Computed properties of Cd6S5Se (P-3m1)

This crystal was modelled from Pb6S5Se (Cm; itself made from PbS by substitution) by replacing Pb by Cd.

How was it computed?
Structure relaxed by PBEsol in the program Quantum ESPRESSO. Also run on that structure: r2SCAN (GPAW). Relaxed separately: the machine-learned potential PET-OMAD-S and PBE (GPAW).

Computing times, on virtual CPUs of a shared server
Method | k-points | One run
PBEsol (Quantum ESPRESSO) | 10×10×2 | not given
PBE (GPAW) | 10×10×2 | 4.9 min on 8 CPUs
r2SCAN (GPAW) | 10×10×2 | 9.3 min on 8 CPUs
PET-OMAD-S | n/a | under 1 s on 1 CPU
One run is the wall time to compute the 12-atom cell from scratch, at fixed geometry with those k-points, plus any analysis of its bands, orbitals and charges, which differs between methods.

The density of states is a broadened average over interpolated bands, and can be 20% or more from the value at the Fermi level itself. The orbitals' densities at the program's own Fermi level add up to more than the PBEsol density of states. Two such values in three are over 10% too low, and some by half. The formation energy's elemental references include the S8 molecule.

Where are the atoms?
The crystal is trigonal (P-3m1). Its primitive cell in POSCAR format:
Cd6S5Se
1.0
3.3272 -1.921 0.0006
3.3272 1.921 0.0006
-0.0034 0 18.8506
S Se Cd
5 1 6
Direct
0.6963 0.6963 0.9107
0.0296 0.0296 0.7463
0.3629 0.3629 0.5819
0.6963 0.6963 0.4175
0.3629 0.3629 0.0751
0.0296 0.0296 0.2463
0.0296 0.0296 0.9926
0.3629 0.3629 0.8284
0.6963 0.6963 0.6642
0.0296 0.0296 0.5
0.3629 0.3629 0.3356
0.6963 0.6963 0.157

What does the calculation predict?
Band gap (eV): PBEsol gives 0.00, r2SCAN gives 0.23, PBE gives 0.00
Formation energy (eV/atom): PBEsol gives −0.549, PET-OMAD-S gives −0.530, PBE gives −0.509
Volume per atom (Å³): PBEsol gives 20.08, PET-OMAD-S gives 20.15, PBE gives 21.11
Bulk modulus (GPa): PET-OMAD-S gives 76
Density of states within 0.4 eV of E_F (states/eV per atom): PBEsol gives 0.10, PBE gives 0.09

It has no band gap in PBEsol, and the states at the Fermi level are mainly Cd s and Se p.

What is known of its stability?
At 0 K, PET-OMAD-S finds no imaginary vibration in a supercell of 48 atoms.